Relaxed structures: CsRb3

Films of CsRb3 with (110) faces were cut to different thicknesses. Each has the bulk's composition, and bare surfaces. The in-plane lattice was held at the bulk's, and all atoms relaxed.

CsRb3 (Fm-3m), relaxed in PBEsol (VASP):
{"group": "Fm-3m", "cell": {"a": 11.328}, "sites": [["Cs", "4a", 0, 0, 0], ["Rb", "4b", 0, 0, 0.5], ["Rb", "8c", 0.25, 0.25, 0.25]]}

The (110) surface of CsRb3 (Fm-3m), 4.0 Å film, relaxed in PBEsol (VASP):
4
Lattice="8.0106 0 0 0 11.3287 0 0 0 13" pbc="T T F"
Rb 4.005 0 6.5
Rb 0 2.69 6.5
Cs 4.005 5.664 6.5
Rb 0 8.638 6.5

The (110) surface of CsRb3 (Fm-3m), 8.0 Å film, relaxed in PBEsol (VASP):
8
Lattice="8.0106 0 0 0 11.3287 0 0 0 17.0056" pbc="T T F"
Cs 4.005 5.664 6.059
Rb 4.005 0 6.593
Rb 0 2.673 6.783
Rb 0 8.655 6.783
Rb 4.005 2.991 10.222
Rb 4.005 8.338 10.222
Rb 0 5.664 10.412
Cs 0 0 10.946

The (110) surface of CsRb3 (Fm-3m), 12.0 Å film, relaxed in PBEsol (VASP):
12
Lattice="8.0106 0 0 0 11.3287 0 0 0 21.0111" pbc="T T F"
Cs 4.005 5.664 6.241
Rb 0 2.798 6.571
Rb 0 8.531 6.571
Rb 4.005 0 6.679
Cs 0 0 10.506
Rb 4.005 2.972 10.506
Rb 0 5.664 10.506
Rb 4.005 8.356 10.506
Rb 4.005 0 14.332
Rb 0 2.798 14.441
Rb 0 8.531 14.441
Cs 4.005 5.664 14.771

The (110) surface of CsRb3 (Fm-3m), 16.0 Å film, relaxed in PBEsol (VASP):
16
Lattice="8.0106 0 0 0 11.3287 0 0 0 25.0167" pbc="T T F"
Cs 4.005 5.664 6.133
Rb 4.005 0 6.464
Rb 0 2.799 6.59
Rb 0 8.53 6.59
Rb 4.005 2.862 10.353
Rb 4.005 8.466 10.353
Cs 0 0 10.61
Rb 0 5.664 10.593
Rb 4.005 0 14.424
Cs 4.005 5.664 14.407
Rb 0 2.802 14.663
Rb 0 8.527 14.663
Rb 4.005 2.866 18.427
Rb 4.005 8.463 18.427
Rb 0 5.664 18.553
Cs 0 0 18.883
